Relaxed structures: MgNiF4

One point defect at a time was put into MgNiF4: F vacancy (next to 1 Mg and 2 Ni); Mg vacancy. The perfect cell has 24 atoms. Its lattice was held, and the atoms relaxed.

A neutral F vacancy (next to 1 Mg and 2 Ni) in MgNiF4 (Cmmm), 24-atom cell, spin-polarized, relaxed in PBE (VASP):
{"group": "Imm2", "cell": {"a": 6.621, "b": 12.409, "c": 6.672}, "sites": [["F", "2a", 0, 0, 0.8173], ["F", "2b", 0, 0.5, 0.1954], ["F", "2b", 0, 0.5, 0.7999], ["F", "4d", 0, 0.2514, 0.1972], ["F", "4d", 0, 0.2548, 0.7952], ["F", "8e", 0.1905, 0.1215, 0.4925], ["F", "8e", 0.1957, 0.3771, 0.5016], ["Mg", "2a", 0, 0, 0.5291], ["Mg", "2b", 0, 0.5, 0.4982], ["Mg", "4d", 0, 0.2514, 0.4979], ["Ni", "4d", 0, 0.1224, 0.0069], ["Ni", "4d", 0, 0.375, 0.9955]]}

A neutral Mg vacancy in MgNiF4 (Cmmm), 24-atom cell, spin-polarized, relaxed in PBE (VASP):
23
Lattice="0 6.6214 0 -6.6717 0 0 3.3359 -3.3107 6.2046" pbc="T T T"
Ni -3.351 3.313 0.005
Ni -0.015 0.002 0.066
F -4.632 3.313 1.592
F -2.07 3.313 1.592
Mg -0.015 3.313 1.568
F -5.486 0.002 1.67
F -1.216 0.002 1.67
Ni -0.015 0.002 3.082
F -0.015 2.048 3.131
F -0.015 4.578 3.131
F -3.351 -1.467 3.214
F -3.351 1.472 3.214
Ni -3.351 3.313 3.168
Mg -3.351 0.002 4.536
F -1.29 0.002 4.534
F 1.26 0.002 4.534
F -2.072 3.313 4.71
F 2.042 3.313 4.71
Mg -0.015 3.313 4.77
F -0.015 -1.881 6.092
F -0.015 1.886 6.092
F 3.321 -1.267 6.193
F 3.321 1.272 6.193
